Relaxed structures: SrGa2

In SrGa2, every Ga atom was replaced by In, Sn or Hg. Each began in the structure of SrGa2, and the atoms and the lattice relaxed within its symmetry.

SrGa2 (P6/mmm), relaxed in PBEsol+D3(BJ) (GPAW):
{"group": "P6/mmm", "cell": {"a": 4.276, "c": 4.593}, "sites": [["Ga", "2d", "1/3", "2/3", 0.5], ["Sr", "1a", 0, 0, 0]]}

SrIn2 (P6/mmm), unstable to distortion according to a learned potential, relaxed in r2SCAN (VASP):
{"group": "P6/mmm", "cell": {"a": 4.953, "c": 4.386}, "sites": [["In", "2d", "1/3", "2/3", 0.5], ["Sr", "1a", 0, 0, 0]]}

SrIn2 (P6/mmm), unstable to distortion according to a learned potential, relaxed in PBEsol (VASP) (doubtful: it relaxed to a cell whose proportions differ from the given one's by over 8%):
{"group": "P6/mmm", "cell": {"a": 4.985, "c": 4.061}, "sites": [["In", "2d", "1/3", "2/3", 0.5], ["Sr", "1a", 0, 0, 0]]}

SrIn2 (P6/mmm), unstable to distortion according to a learned potential, relaxed in SCAN (GPAW):
{"group": "P6/mmm", "cell": {"a": 4.88, "c": 4.454}, "sites": [["In", "2d", "1/3", "2/3", 0.5], ["Sr", "1a", 0, 0, 0]]}

SrIn2 (P6/mmm), unstable to distortion according to a learned potential, relaxed in LDA (SIESTA) (doubtful: it relaxed to a cell whose proportions differ from the given one's by over 8%):
{"group": "P6/mmm", "cell": {"a": 4.932, "c": 3.972}, "sites": [["In", "2d", "1/3", "2/3", 0.5], ["Sr", "1a", 0, 0, 0]]}

SrSn2 (P6/mmm), unstable to distortion according to a learned potential, relaxed in PBEsol (VASP):
{"group": "P6/mmm", "cell": {"a": 4.996, "c": 4.421}, "sites": [["Sn", "2d", "1/3", "2/3", 0.5], ["Sr", "1a", 0, 0, 0]]}

SrSn2 (P6/mmm), unstable to distortion according to a learned potential, relaxed in PBEsol+D3(BJ) (GPAW):
{"group": "P6/mmm", "cell": {"a": 4.947, "c": 4.224}, "sites": [["Sn", "2d", "1/3", "2/3", 0.5], ["Sr", "1a", 0, 0, 0]]}

SrSn2 (P6/mmm), unstable to distortion according to a learned potential, relaxed in SCAN (GPAW):
{"group": "P6/mmm", "cell": {"a": 5.008, "c": 4.491}, "sites": [["Sn", "2d", "1/3", "2/3", 0.5], ["Sr", "1a", 0, 0, 0]]}

SrSn2 (P6/mmm), unstable to distortion according to a learned potential, relaxed in LDA (SIESTA):
{"group": "P6/mmm", "cell": {"a": 4.972, "c": 4.327}, "sites": [["Sn", "2d", "1/3", "2/3", 0.5], ["Sr", "1a", 0, 0, 0]]}

SrHg2 (P6/mmm), relaxed in r2SCAN (VASP):
{"group": "P6/mmm", "cell": {"a": 5.021, "c": 3.969}, "sites": [["Hg", "2d", "1/3", "2/3", 0.5], ["Sr", "1a", 0, 0, 0]]}

SrHg2 (P6/mmm), relaxed in PBEsol (VASP):
{"group": "P6/mmm", "cell": {"a": 4.975, "c": 3.896}, "sites": [["Hg", "2d", "1/3", "2/3", 0.5], ["Sr", "1a", 0, 0, 0]]}

SrHg2 (P6/mmm), relaxed in PBEsol+D3(BJ) (GPAW):
{"group": "P6/mmm", "cell": {"a": 4.945, "c": 3.691}, "sites": [["Hg", "2d", "1/3", "2/3", 0.5], ["Sr", "1a", 0, 0, 0]]}

SrHg2 (P6/mmm), relaxed in SCAN (GPAW):
{"group": "P6/mmm", "cell": {"a": 4.971, "c": 3.937}, "sites": [["Hg", "2d", "1/3", "2/3", 0.5], ["Sr", "1a", 0, 0, 0]]}

SrHg2 (P6/mmm), relaxed in LDA (SIESTA) (doubtful: the pseudopotential, basis or grid may have caused an error):
{"group": "P6/mmm", "cell": {"a": 4.809, "c": 3.78}, "sites": [["Hg", "2d", "1/3", "2/3", 0.5], ["Sr", "1a", 0, 0, 0]]}

SrSn2 (P6/mmm), held on the lattice of SrGa2, relaxed in r2SCAN (VASP):
{"group": "P6/mmm", "cell": {"a": 4.308, "c": 4.79}, "sites": [["Sn", "2d", "1/3", "2/3", 0.5], ["Sr", "1a", 0, 0, 0]]}

SrSn2 (P6/mmm), held on the lattice of SrGa2, relaxed in PBEsol (VASP):
{"group": "P6/mmm", "cell": {"a": 4.289, "c": 4.708}, "sites": [["Sn", "2d", "1/3", "2/3", 0.5], ["Sr", "1a", 0, 0, 0]]}

SrSn2 (P6/mmm), held on the lattice of SrGa2, relaxed in PBEsol+D3(BJ) (GPAW):
{"group": "P6/mmm", "cell": {"a": 4.276, "c": 4.593}, "sites": [["Sn", "2d", "1/3", "2/3", 0.5], ["Sr", "1a", 0, 0, 0]]}

SrSn2 (P6/mmm), held on the lattice of SrGa2, relaxed in SCAN (GPAW):
{"group": "P6/mmm", "cell": {"a": 4.309, "c": 4.781}, "sites": [["Sn", "2d", "1/3", "2/3", 0.5], ["Sr", "1a", 0, 0, 0]]}

SrSn2 (P6/mmm), held on the lattice of SrGa2, relaxed in LDA (SIESTA):
{"group": "P6/mmm", "cell": {"a": 4.252, "c": 4.619}, "sites": [["Sn", "2d", "1/3", "2/3", 0.5], ["Sr", "1a", 0, 0, 0]]}
